Tetragonal BaCaSbF from first principles

BaCaSbF was built from BaCaAsF (P4/nmm) by replacing As by Sb.

Our DFT code relaxed the cell in HSE06, with our DFT code's soft PAW datasets, plane waves to 420 eV, Gaussian smearing of 0.02 eV. A copy was also relaxed with r2SCAN (our DFT code) and r2SCAN+SOC (our DFT code).

Computing times, on virtual CPUs of a shared AMD EPYC server
Method | k-points | One run
HSE06 (our DFT code) | 5×5×3 | 45 s on 2 CPUs
r2SCAN (our DFT code) | 5×5×3 | 27 s on 1 CPU
r2SCAN+SOC (our DFT code) | 5×5×3 | 75 s on 1 CPU
DD-PBE0 (VASP) | 3×3×2 | not given
One run is the wall time to compute the 8-atom cell from scratch, at fixed geometry with those k-points, plus any analysis of its bands, orbitals and charges, which differs between methods. One run of DD-PBE0 (VASP) leaves out the run for its permittivity.

The crystal is tetragonal (P4/nmm). Its primitive cell in JSON:
{"lattice_angstrom": [[4.9427, 0.0, 0.0], [0.0, 4.9427, 0.0], [0.0, 0.0, 9.7845]], "species": ["F", "F", "Ca", "Ca", "Sb", "Sb", "Ba", "Ba"], "fractional": [[0.0, 0.0, 0.5], [0.5, 0.5, 0.5], [0.0, 0.0, 0.0], [0.5, 0.5, 0.0], [0.5, 0.0, 0.8057], [0.0, 0.5, 0.1943], [0.5, 0.0, 0.3847], [0.0, 0.5, 0.6153]]}

Ba has 4 F at 2.72 Å.

Property | Method and value
Band gap (eV) | HSE06 gives 1.74, r2SCAN gives 1.47, r2SCAN+SOC gives 1.32
Formation energy (eV/atom) | HSE06 gives −2.201, r2SCAN gives −2.314, r2SCAN+SOC gives −2.314
Volume per atom (Å³) | HSE06 gives 29.88, r2SCAN gives 29.73, r2SCAN+SOC gives 29.71
Harmonic-mean electron mass (m_e) | r2SCAN gives 0.738, r2SCAN+SOC gives 0.739
Harmonic-mean hole mass (m_e) | r2SCAN+SOC gives 0.94

In HSE06 the gap is indirect.

At 0 K, HSE06 finds no imaginary vibration at the zone centre.